Relaxed structures: InGaAlAs3

Films of InGaAlAs3 with (11-20) faces were cut to different thicknesses. Each has the bulk's composition, and bare surfaces. Indices refer to the conventional cell of the ordered crystal (P3m1). The in-plane lattice was held at the bulk's, and all atoms relaxed.

The (11-20) surface of InGaAlAs3 (P3m1), 4.1 Å film, relaxed in PBEsol (VASP):
12
Lattice="10.09 0 0 0 7.1114 0 0 0 15.0529" pbc="T T F"
As 1.111 5.76 6.104
As 4.315 1.031 6.322
As 7.585 3.324 6.311
Al 3.252 6.13 7.224
Ga 6.528 1.349 7.28
In 10.001 3.74 7.254
In 10.001 0.184 7.799
Al 3.252 2.575 7.829
Ga 6.528 4.905 7.773
As 4.315 4.586 8.731
As 7.585 6.88 8.741
As 1.111 2.204 8.949

The (11-20) surface of InGaAlAs3 (P3m1), 6.2 Å film, relaxed in PBEsol (VASP):
18
Lattice="10.09 0 0 0 7.1114 0 0 0 17.1058" pbc="T T F"
As 0.975 6.018 6.117
As 4.211 1.182 6.337
As 7.388 3.541 6.321
In 9.969 3.747 6.773
Al 3.264 6.117 6.939
Ga 6.548 1.344 6.97
Al 3.571 2.143 8.553
As 1.093 2.24 8.553
Ga 6.792 4.509 8.553
As 4.286 4.558 8.553
In 0.215 6.877 8.553
As 7.622 6.889 8.553
Ga 6.548 1.344 10.135
Al 3.264 6.117 10.167
In 9.969 3.747 10.333
As 4.211 1.182 10.769
As 7.388 3.541 10.785
As 0.975 6.018 10.989

The (11-20) surface of InGaAlAs3 (P3m1), 8.2 Å film, relaxed in PBEsol (VASP):
24
Lattice="10.09 0 0 0 7.1114 0 0 0 19.1587" pbc="T T F"
As 1.004 5.99 6.038
As 4.198 1.185 6.342
As 7.387 3.543 6.333
In 9.943 3.81 6.886
Al 3.226 6.16 7.046
Ga 6.496 1.397 7.089
In 0.11 6.988 8.324
Al 3.503 2.238 8.457
Ga 6.75 4.605 8.469
As 1.047 2.292 8.615
As 4.269 4.612 8.626
As 7.563 6.961 8.623
As 4.269 1.056 10.532
As 7.563 3.406 10.535
As 1.047 5.848 10.544
Ga 6.75 1.049 10.69
Al 3.503 5.793 10.702
In 0.11 3.432 10.835
Al 3.226 2.604 12.112
Ga 6.496 4.953 12.07
In 9.943 0.254 12.273
As 4.198 4.74 12.817
As 7.387 7.099 12.826
As 1.004 2.434 13.121
